Computed properties of TiZr2TaSi4 (Pmmm)

The starting structure is that of TiSi (Pmm2), with 1/2 of the Ti replaced by Zr and 1/4 of the Ti replaced by Ta in one ordered arrangement.

Method
PBEsol: plane-wave DFT (GPAW), gave the structure
PET-OMAD-S: machine-learned potential, relaxed for itself

Computing times, on virtual CPUs of a shared server
Method | k-points | One run
PBEsol (GPAW) | 10×5×8 | 3.7 min on 6 CPUs
r2SCAN (VASP) | 10×5×8 | not given
PET-OMAD-S | n/a | under 1 s on 1 CPU
One run is the wall time to compute the 8-atom cell from scratch, at fixed geometry with those k-points, plus any analysis of its bands, orbitals and charges, which differs between methods.

A machine-learned potential finds that this structure, once disturbed, distorts and gains at least 305 meV per atom. The density of states is a broadened average over interpolated bands, and can be 20% or more from the value at the Fermi level itself.

Structure
data_TiZr2TaSi4
_symmetry_space_group_name_H-M 'Pmmm'
_symmetry_Int_Tables_number 47
_cell_length_a 3.716
_cell_length_b 4.562
_cell_length_c 7.598
_cell_angle_alpha 90
_cell_angle_beta 90
_cell_angle_gamma 90
loop_
_atom_site_label
_atom_site_fract_x
_atom_site_fract_y
_atom_site_fract_z
Si1 0 0 0.2652
Si2 0.5 0.5 0.2597
Ti1 0.5 0 0.5
Zr1 0.5 0 0
Zr2 0 0.5 0
Ta1 0 0.5 0.5

Properties
Property | PBEsol | PET-OMAD-S
Formation energy (eV/atom) | −0.534 | −0.528
Volume per atom (Å³) | 16.10 | 16.15
Density of states at E_F (states/eV per atom) | 0.50 | n/a

It has no band gap in PBEsol.

Stability
At 0 K, PET-OMAD-S finds it unstable, with imaginary vibration at the zone centre (down to 57i cm⁻¹).